SrAgNiP2 (I-4m2)

This crystal was built from BaAgNiP2 (I-4m2; itself made from BaNi2As2 by substitution) by replacing Ba by Sr.

Method
The geometry is from PBEsol (VASP, 500 eV cutoff) under symmetry constraints.

Computing times, on virtual CPUs of a shared server
Method | k-points | One run
PBEsol (VASP) | 10×10×10 | 2.4 min on 1 CPU
One run is the wall time to compute the 5-atom cell from scratch, at fixed geometry with those k-points, plus any analysis of its bands, orbitals and charges, which differs between methods.

The density of states is a broadened average over interpolated bands, and can be 20% or more from the value at the Fermi level itself. The properties listed below are for a state with no moment on Ni. The formation energy's elemental references include orthorhombic P.

Structure
The crystal is tetragonal (I-4m2). Its primitive cell in extended XYZ format, in Å:
5
Lattice="-4.1427 0 0 0 4.1427 0 2.0714 -2.0714 -4.9302" pbc="T T T"
P -2.071 2.071 -1.147
P 0 0 -3.784
Ni -2.071 0 -2.465
Ag 0 2.071 -2.465
Sr 0 0 0

Properties
Property | PBEsol
Formation energy (eV/atom) | −0.573
Volume per atom (Å³) | 16.92
Density of states at E_F (states/eV per atom) | 0.30

It has no band gap in PBEsol, and the states at the Fermi level are mainly Ni d and P p. The machine-learned potential SevenNet-0 has no result, as it relaxes the parent to another structure.